Relaxed structures: PtAu

The crystal structure of PtAu was changed from CuPt type to CsCl type or P-6m2. The composition was held, and the atoms and the lattice relaxed within each structure's symmetry.

PtAu (R-3m), relaxed in PBE+rVV10L (VASP):
{"group": "R-3m", "cell": {"a": 2.837, "c": 14.175}, "sites": [["Au", "3a", 0, 0, 0], ["Pt", "3b", 0, 0, 0.5]]}

PtAu (Pm-3m), unstable to distortion according to a learned potential, relaxed in PBE (GPAW):
{"group": "Pm-3m", "cell": {"a": 3.234}, "sites": [["Au", "1b", 0.5, 0.5, 0.5], ["Pt", "1a", 0, 0, 0]]}

PtAu (Pm-3m), unstable to distortion according to a learned potential, relaxed in PBE+rVV10L (VASP):
{"group": "Pm-3m", "cell": {"a": 3.211}, "sites": [["Au", "1b", 0.5, 0.5, 0.5], ["Pt", "1a", 0, 0, 0]]}

PtAu (P-6m2), relaxed in PBE (GPAW):
{"group": "P-6m2", "cell": {"a": 2.829, "c": 4.872}, "sites": [["Au", "1b", 0, 0, 0.5], ["Pt", "1e", "2/3", "1/3", 0]]}

PtAu (P-6m2), relaxed in PBE+rVV10L (VASP):
{"group": "P-6m2", "cell": {"a": 2.809, "c": 4.839}, "sites": [["Au", "1b", 0, 0, 0.5], ["Pt", "1e", "2/3", "1/3", 0]]}
